Crystal record: Hf2CuGa2 (P4/mbm)

The starting structure is a calculated one from the Alexandria database (agm002974306).

How was it computed?
Structure relaxed by r2SCAN in the program VASP. Also run on that structure: the hybrid HSE06 (VASP). Relaxed separately: PBEsol (VASP) and the machine-learned potential PET-OMAD-S.

Computing times, on virtual CPUs of a shared Intel Xeon server
Method | k-points | One run
r2SCAN (VASP) | 6×6×8 | not given
r2SCAN (GPAW) | 6×6×8 | 2.6 min on 8 CPUs
PBEsol (VASP) | 6×6×8 | not given
HSE06 (VASP) | 6×6×8 | not given
PET-OMAD-S | n/a | under 1 s on 1 CPU
One run is the wall time to compute the 10-atom cell from scratch, at fixed geometry with those k-points, plus any analysis of its bands, orbitals and charges, which differs between methods. HSE06 (VASP) takes its exact exchange from every second k-point along each axis.

HSE06 tends to make a metal's bands too wide and its moments too large, so a GGA is often nearer to measurement. The density of states is a broadened average over interpolated bands, and can be 20% or more from the value at the Fermi level itself.

Where are the atoms?
{"space_group": "P4/mbm (No. 127)", "abc_angstrom": [6.367, 6.367, 4.183], "angles": [90, 90, 90], "sites": [["Cu", "2b", 0, 0, 0.5], ["Ga", "4h", 0.1387, 0.3613, 0.5], ["Hf", "4g", 0.332, 0.168, 0]]}

What does the calculation predict?
Property | Method and value
Formation energy (eV/atom) | r2SCAN gives −0.455, PBEsol gives −0.440, PET-OMAD-S gives −0.452
Volume per atom (Å³) | r2SCAN gives 16.96, PBEsol gives 16.71, PET-OMAD-S gives 16.77
Bulk modulus (GPa) | PBEsol gives 137, PET-OMAD-S gives 120
Density of states at E_F (states/eV per atom) | r2SCAN gives 0.35, HSE06 gives 0.26, PBEsol gives 0.40
Shear modulus (GPa) | PBEsol gives 73, PET-OMAD-S gives 81
Debye temperature from elasticity (K) | PBEsol gives 332, PET-OMAD-S gives 348
Highest phonon at Γ (cm⁻¹) | PBEsol gives 256, PET-OMAD-S gives 253

It has no band gap in r2SCAN. It has none in HSE06 either. With 7×7×11 k-points in place of 6×6×8, r2SCAN gives a density of states at E_F of 0.38 states/eV per atom.

What is known of its stability?
At 0 K, PBEsol finds no imaginary vibration at the zone centre.